Relaxed structures: TaTiPtSe6

Hydrostatic pressure was applied to TaTiPtSe6. The atoms and the lattice relaxed at each pressure.

TaTiPtSe6 (Cm), relaxed in r2SCAN+rVV10 (VASP):
{"group": "Cm", "cell": {"a": 13.598, "b": 3.597, "c": 8.715, "beta": 107.48}, "sites": [["Pt", "2a", 0.0059, 0, 0.0061], ["Se", "2a", 0.0305, 0, 0.3067], ["Se", "2a", 0.1404, 0.5, 0.0345], ["Se", "2a", 0.1859, 0.5, 0.6435], ["Se", "2a", 0.3102, 0, 0.3564], ["Se", "2a", 0.3716, 0, 0.9675], ["Se", "2a", 0.4681, 0.5, 0.704], ["Ta", "2a", 0.3209, 0, 0.6473], ["Ti", "2a", 0.1666, 0.5, 0.3341]]}

TaTiPtSe6 (Cm), relaxed in rev-vdW-DF2 (VASP) (doubtful: this method may have relaxed the cell to another structure than the given one):
{"group": "Cm", "cell": {"a": 13.5, "b": 3.574, "c": 8.635, "beta": 108.37}, "sites": [["Pt", "2a", 0.4878, 0.5, 0.9815], ["Se", "2a", 0.0314, 0, 0.2915], ["Se", "2a", 0.1278, 0.5, 0.0296], ["Se", "2a", 0.1907, 0.5, 0.6421], ["Se", "2a", 0.3125, 0, 0.3601], ["Se", "2a", 0.3491, 0, 0.9789], ["Se", "2a", 0.4796, 0.5, 0.6811], ["Ta", "2a", 0.3417, 0, 0.6849], ["Ti", "2a", 0.1794, 0.5, 0.3504]]}

TaTiPtSe6 (Cm), at 0.5 GPa, relaxed in r2SCAN+rVV10 (VASP):
{"group": "Cm", "cell": {"a": 13.475, "b": 3.589, "c": 8.658, "beta": 107.06}, "sites": [["Pt", "2a", 0.0062, 0, 0.0065], ["Se", "2a", 0.0295, 0, 0.308], ["Se", "2a", 0.1418, 0.5, 0.0336], ["Se", "2a", 0.1847, 0.5, 0.6443], ["Se", "2a", 0.311, 0, 0.3552], ["Se", "2a", 0.3707, 0, 0.9683], ["Se", "2a", 0.469, 0.5, 0.7031], ["Ta", "2a", 0.3207, 0, 0.6472], ["Ti", "2a", 0.1664, 0.5, 0.3339]]}

TaTiPtSe6 (Cm), at 0.5 GPa, relaxed in rev-vdW-DF2 (VASP) (doubtful: this method may have relaxed the cell to another structure than the given one):
{"group": "Cm", "cell": {"a": 13.385, "b": 3.567, "c": 8.579, "beta": 107.95}, "sites": [["Pt", "2a", 0.4873, 0.5, 0.981], ["Se", "2a", 0.0308, 0, 0.2923], ["Se", "2a", 0.1287, 0.5, 0.0287], ["Se", "2a", 0.1901, 0.5, 0.6432], ["Se", "2a", 0.3136, 0, 0.3594], ["Se", "2a", 0.3474, 0, 0.9801], ["Se", "2a", 0.4806, 0.5, 0.6796], ["Ta", "2a", 0.3419, 0, 0.6852], ["Ti", "2a", 0.1796, 0.5, 0.3505]]}

TaTiPtSe6 (Cm), at 1 GPa, relaxed in r2SCAN+rVV10 (VASP):
{"group": "Cm", "cell": {"a": 13.373, "b": 3.581, "c": 8.609, "beta": 106.65}, "sites": [["Pt", "2a", 0.0065, 0, 0.0067], ["Se", "2a", 0.0287, 0, 0.3092], ["Se", "2a", 0.143, 0.5, 0.0328], ["Se", "2a", 0.1838, 0.5, 0.6451], ["Se", "2a", 0.3116, 0, 0.354], ["Se", "2a", 0.37, 0, 0.969], ["Se", "2a", 0.4696, 0.5, 0.7023], ["Ta", "2a", 0.3205, 0, 0.6469], ["Ti", "2a", 0.1664, 0.5, 0.3339]]}

TaTiPtSe6 (Cm), at 1 GPa, relaxed in rev-vdW-DF2 (VASP) (doubtful: this method may have relaxed the cell to another structure than the given one):
{"group": "Cm", "cell": {"a": 13.288, "b": 3.559, "c": 8.53, "beta": 107.6}, "sites": [["Pt", "2a", 0.4869, 0.5, 0.9805], ["Se", "2a", 0.0302, 0, 0.2931], ["Se", "2a", 0.1294, 0.5, 0.028], ["Se", "2a", 0.1896, 0.5, 0.6443], ["Se", "2a", 0.3145, 0, 0.3587], ["Se", "2a", 0.346, 0, 0.981], ["Se", "2a", 0.4815, 0.5, 0.6783], ["Ta", "2a", 0.3421, 0, 0.6855], ["Ti", "2a", 0.1798, 0.5, 0.3506]]}

TaTiPtSe6 (Cm), at 2 GPa, relaxed in r2SCAN+rVV10 (VASP):
{"group": "Cm", "cell": {"a": 13.208, "b": 3.568, "c": 8.524, "beta": 106.06}, "sites": [["Pt", "2a", 0.0071, 0, 0.0073], ["Se", "2a", 0.0273, 0, 0.3115], ["Se", "2a", 0.1452, 0.5, 0.0316], ["Se", "2a", 0.1822, 0.5, 0.6464], ["Se", "2a", 0.3125, 0, 0.3521], ["Se", "2a", 0.369, 0, 0.9701], ["Se", "2a", 0.4706, 0.5, 0.7008], ["Ta", "2a", 0.3201, 0, 0.6466], ["Ti", "2a", 0.1661, 0.5, 0.3336]]}

TaTiPtSe6 (Cm), at 2 GPa, relaxed in rev-vdW-DF2 (VASP) (doubtful: this method may have relaxed the cell to another structure than the given one):
{"group": "Cm", "cell": {"a": 13.115, "b": 3.546, "c": 8.445, "beta": 106.98}, "sites": [["Pt", "2a", 0.4862, 0.5, 0.9794], ["Se", "2a", 0.0292, 0, 0.2945], ["Se", "2a", 0.1308, 0.5, 0.0269], ["Se", "2a", 0.1888, 0.5, 0.6463], ["Se", "2a", 0.316, 0, 0.3577], ["Se", "2a", 0.3433, 0, 0.9826], ["Se", "2a", 0.4831, 0.5, 0.6756], ["Ta", "2a", 0.3427, 0, 0.686], ["Ti", "2a", 0.1799, 0.5, 0.3509]]}
